Relaxed structures: Pd2Ni

In Pd2Ni, one Pd atom in 24 (12-fold site) was replaced by Co, Ag or Au. All runs used one cell of 36 atoms, in which the atoms and the lattice relaxed.

Pd2Ni (C2/m), spin-polarized, relaxed in r2SCAN:
{"group": "C2/m", "cell": {"a": 10.211, "b": 2.722, "c": 6.231, "beta": 106.72}, "sites": [["Ni", "4i", 0.1445, 0, 0.0281], ["Pd", "4i", 0.0247, 0.5, 0.2795], ["Pd", "4i", 0.1947, 0, 0.6491]]}

Co substituting for Pd (12-fold site) in Pd2Ni (C2/m), 1 in 24, spin-polarized, relaxed in PBEsol:
36
Lattice="-3.3864 4.0519 -5.7838 -3.3864 -4.0519 -5.7838 -6.784 -4.0519 5.7896" pbc="T T T"
Pd -5.971 0.024 -7.92
Pd -8.273 -1.351 -7.323
Ni -4.977 1.387 -6.054
Ni -9.986 -2.715 -5.984
Ni -4.957 -1.351 -6.015
Ni -6.962 -2.703 -5.581
Ni -6.962 0.002 -5.581
Ni -11.982 -4.057 -5.53
Pd -3.586 -2.685 -4.265
Pd -3.586 -0.016 -4.265
Pd -3.593 2.701 -4.295
Pd -8.675 -4.052 -4.247
Pd -8.691 -1.351 -4.246
Pd -5.904 -4.054 -3.69
Pd -5.919 -1.351 -3.686
Pd -5.904 1.353 -3.69
Pd -10.963 -5.402 -3.624
Pd -11.005 -2.683 -3.603
Pd -7.652 -5.402 -2.103
Pd -7.655 -2.704 -2.104
Co -2.569 -1.351 -2.097
Pd -7.655 0.002 -2.104
Pd -2.584 1.326 -2.136
Pd -4.846 -2.686 -1.576
Pd -4.846 -0.015 -1.576
Pd -9.963 -6.755 -1.462
Pd -9.963 -4.05 -1.462
Pd -9.963 -1.351 -1.477
Ni -1.59 -0.036 -0.27
Ni -6.599 -4.038 -0.201
Ni -6.587 -1.351 -0.215
Ni -8.594 -5.402 0.245
Ni -3.561 -1.351 0.164
Ni -8.596 -2.696 0.253
Pd -5.288 -2.701 1.536
Pd -7.619 -4.071 2.18

Co substituting for Pd (12-fold site) in Pd2Ni (C2/m), 1 in 24, spin-polarized, relaxed in r2SCAN:
36
Lattice="-3.3519 4.08 -5.9331 -3.3519 -4.08 -5.9331 -6.809 -4.08 5.9941" pbc="T T T"
Pd -5.846 0.043 -8.013
Pd -8.189 -1.36 -7.582
Ni -9.839 -2.718 -6.061
Ni -4.815 -1.36 -6.106
Ni -4.833 1.431 -6.119
Ni -12.067 -4.101 -5.701
Ni -7.028 -2.721 -5.744
Ni -7.028 0.001 -5.744
Pd -3.585 -2.71 -4.289
Pd -3.585 -0.01 -4.289
Pd -3.581 2.72 -4.28
Pd -8.667 -4.081 -4.227
Pd -8.677 -1.36 -4.22
Pd -11.009 -5.44 -3.763
Pd -5.937 -4.077 -3.832
Pd -11.032 -2.714 -3.761
Pd -5.951 -1.36 -3.833
Pd -5.937 1.357 -3.832
Co -2.498 -1.36 -2.146
Pd -2.494 1.317 -2.079
Pd -7.573 -5.44 -2.042
Pd -7.571 -2.719 -2.033
Pd -7.571 -0.001 -2.033
Pd -4.803 -2.705 -1.663
Pd -4.803 -0.015 -1.663
Pd -9.93 -6.802 -1.559
Pd -9.93 -4.078 -1.559
Pd -9.978 -1.36 -1.595
Ni -1.481 -0.071 -0.186
Ni -6.487 -4.082 -0.128
Ni -6.474 -1.36 -0.131
Ni -8.702 -5.44 0.233
Ni -8.715 -2.699 0.232
Ni -3.623 -1.36 0.17
Pd -5.315 -2.719 1.706
Pd -7.68 -4.086 2.172

Ag substituting for Pd (12-fold site) in Pd2Ni (C2/m), 1 in 24, spin-polarized, relaxed in PBEsol:
36
Lattice="-3.3565 4.0749 -5.793 -3.3565 -4.0749 -5.793 -6.8202 -4.0749 5.8554" pbc="T T T"
Pd -5.947 -0.005 -7.931
Pd -8.231 -1.358 -7.251
Ni -10.002 -2.703 -5.979
Ni -4.925 -1.358 -6.025
Ni -4.926 1.358 -6.012
Ni -11.967 -4.071 -5.515
Ni -6.883 -2.719 -5.531
Ni -6.883 0.003 -5.531
Pd -8.652 -4.074 -4.257
Pd -3.566 -2.726 -4.336
Pd -8.643 -1.358 -4.256
Pd -3.566 0.01 -4.336
Pd -3.557 2.717 -4.313
Pd -10.955 -5.433 -3.596
Pd -5.848 -4.075 -3.619
Pd -10.94 -2.722 -3.604
Pd -5.846 -1.358 -3.62
Pd -5.848 1.358 -3.619
Ag -2.611 -1.358 -2.179
Pd -7.67 -5.433 -2.104
Pd -7.666 -2.717 -2.098
Pd -7.666 0 -2.098
Pd -2.59 1.363 -2.138
Pd -9.973 -6.793 -1.438
Pd -9.973 -4.073 -1.438
Pd -4.893 -2.722 -1.442
Pd -9.969 -1.358 -1.43
Pd -4.893 0.005 -1.442
Ni -6.645 -4.089 -0.186
Ni -6.646 -1.358 -0.178
Ni -1.57 0 -0.218
Ni -8.616 -5.433 0.279
Ni -8.611 -2.72 0.278
Ni -3.543 -1.358 0.286
Pd -5.296 -2.718 1.536
Pd -7.583 -4.07 2.189

Ag substituting for Pd (12-fold site) in Pd2Ni (C2/m), 1 in 24, spin-polarized, relaxed in r2SCAN:
36
Lattice="-3.3583 4.0956 -5.9391 -3.3583 -4.0956 -5.9391 -6.8556 -4.0956 6.0214" pbc="T T T"
Pd -5.874 0 -8.026
Pd -8.224 -1.365 -7.565
Ni -9.88 -2.729 -6.052
Ni -4.837 -1.365 -6.117
Ni -4.836 1.424 -6.099
Ni -12.114 -4.12 -5.689
Ni -7.037 -2.733 -5.736
Ni -7.037 0.003 -5.736
Pd -3.6 -2.739 -4.352
Pd -3.6 0.008 -4.352
Pd -3.588 2.73 -4.281
Pd -8.693 -4.096 -4.22
Pd -8.692 -1.365 -4.223
Pd -11.046 -5.461 -3.751
Pd -5.953 -4.093 -3.812
Pd -11.043 -2.745 -3.779
Pd -5.95 -1.365 -3.814
Pd -5.953 1.363 -3.812
Ag -2.552 -1.365 -2.194
Pd -2.516 1.365 -2.087
Pd -7.619 -5.461 -2.027
Pd -7.616 -2.73 -2.028
Pd -7.616 0 -2.028
Pd -4.883 -2.737 -1.616
Pd -9.989 -1.365 -1.563
Pd -4.883 0.007 -1.616
Pd -9.987 -6.832 -1.537
Pd -9.987 -4.09 -1.537
Ni -1.477 -0.059 -0.16
Ni -6.521 -4.097 -0.113
Ni -6.522 -1.365 -0.106
Ni -3.664 -1.365 0.223
Ni -8.74 -5.461 0.253
Ni -8.756 -2.706 0.251
Pd -5.334 -2.73 1.719
Pd -7.684 -4.081 2.16

Au substituting for Pd (12-fold site) in Pd2Ni (C2/m), 1 in 24, spin-polarized, relaxed in PBEsol:
36
Lattice="-3.3654 4.0749 -5.7894 -3.3654 -4.0749 -5.7894 -6.8314 -4.0749 5.8479" pbc="T T T"
Pd -5.964 -0.013 -7.931
Pd -8.256 -1.358 -7.247
Ni -10.027 -2.707 -5.982
Ni -4.933 -1.358 -6.023
Ni -4.932 1.344 -6.011
Ni -11.994 -4.071 -5.511
Ni -6.9 -2.711 -5.527
Ni -6.9 -0.005 -5.527
Pd -8.672 -4.073 -4.262
Pd -3.578 -2.723 -4.327
Pd -8.666 -1.358 -4.261
Pd -3.578 0.007 -4.327
Pd -3.572 2.717 -4.315
Pd -10.974 -5.433 -3.598
Pd -5.865 -4.075 -3.619
Pd -10.959 -2.722 -3.603
Pd -5.864 -1.358 -3.619
Pd -5.865 1.358 -3.619
Au -2.607 -1.358 -2.157
Pd -7.685 -5.433 -2.108
Pd -7.684 -2.717 -2.103
Pd -7.684 0 -2.103
Pd -2.599 1.371 -2.142
Pd -9.986 -6.79 -1.439
Pd -9.986 -4.076 -1.439
Pd -4.904 -2.723 -1.441
Pd -9.98 -1.358 -1.429
Pd -4.904 0.006 -1.441
Ni -6.661 -4.084 -0.192
Ni -6.665 -1.358 -0.185
Ni -1.567 0.014 -0.221
Ni -8.631 -5.433 0.276
Ni -8.629 -2.721 0.278
Ni -3.545 -1.358 0.285
Pd -5.307 -2.718 1.527
Pd -7.593 -4.069 2.186

Au substituting for Pd (12-fold site) in Pd2Ni (C2/m), 1 in 24, spin-polarized, relaxed in r2SCAN:
36
Lattice="-3.3655 4.0909 -5.9453 -3.3655 -4.0909 -5.9453 -6.8687 -4.0909 6.0268" pbc="T T T"
Pd -5.881 -0.015 -8.024
Pd -8.249 -1.364 -7.576
Ni -9.91 -2.725 -6.063
Ni -4.803 -1.364 -6.108
Ni -4.795 1.352 -6.089
Ni -12.165 -4.094 -5.707
Ni -7.053 -2.72 -5.742
Ni -7.053 -0.007 -5.742
Pd -3.603 -2.729 -4.295
Pd -3.603 0.002 -4.295
Pd -3.602 2.727 -4.282
Pd -8.719 -4.091 -4.234
Pd -8.717 -1.364 -4.232
Pd -11.088 -5.455 -3.787
Pd -5.97 -4.09 -3.825
Pd -11.078 -2.735 -3.796
Pd -5.97 -1.364 -3.826
Pd -5.97 1.363 -3.825
Au -2.517 -1.364 -2.102
Pd -2.515 1.379 -2.079
Pd -7.627 -5.455 -2.038
Pd -7.628 -2.728 -2.036
Pd -7.628 0.001 -2.036
Pd -9.998 -6.819 -1.584
Pd -9.998 -4.091 -1.584
Pd -4.896 -2.734 -1.618
Pd -9.986 -1.364 -1.586
Pd -4.896 0.007 -1.618
Ni -6.545 -4.093 -0.118
Ni -6.551 -1.364 -0.112
Ni -1.429 0.011 -0.144
Ni -8.795 -5.455 0.233
Ni -8.799 -2.724 0.238
Ni -3.691 -1.364 0.222
Pd -5.354 -2.727 1.712
Pd -7.712 -4.083 2.149
